Relaxed structures: TiNbC

In TiNbC, one Nb atom in 9 was replaced by Zr or Ta. All runs used one cell of 27 atoms, in which the atoms and the lattice relaxed.

Zr substituting for Nb in TiNbC (P3m1), 1 in 9, relaxed in PBE (GPAW):
{"group": "R3m", "cell": {"a": 9.292, "c": 14.882}, "sites": [["C", "9b", 0.1078, 0.5539, 0.5537], ["C", "9b", 0.1109, 0.2217, 0.2203], ["C", "9b", 0.1111, 0.2222, 0.5529], ["Nb", "3a", 0, 0, 0.3055], ["Nb", "3a", 0, 0, 0.6369], ["Nb", "18c", 0.002, 0.3337, 0.3048], ["Ti", "9b", 0.2208, 0.4416, 0.809], ["Ti", "9b", 0.2214, 0.1107, 0.8082], ["Ti", "9b", 0.2216, 0.4433, 0.1396], ["Zr", "3a", 0, 0, 0.9779]]}

Ta substituting for Nb in TiNbC (P3m1), 1 in 9, relaxed in PBE (GPAW):
{"group": "R3m", "cell": {"a": 9.255, "c": 14.811}, "sites": [["C", "9b", 0.1109, 0.2219, 0.8869], ["C", "9b", 0.1111, 0.2222, 0.5539], ["C", "9b", 0.1111, 0.5555, 0.8873], ["Nb", "3a", 0, 0, 0.306], ["Nb", "3a", 0, 0, 0.6391], ["Nb", "18c", 0, 0.3329, 0.9724], ["Ta", "3a", 0, 0, 0.9722], ["Ti", "9b", 0.2217, 0.1108, 0.1403], ["Ti", "9b", 0.222, 0.4441, 0.4736], ["Ti", "9b", 0.2221, 0.1111, 0.4741]]}
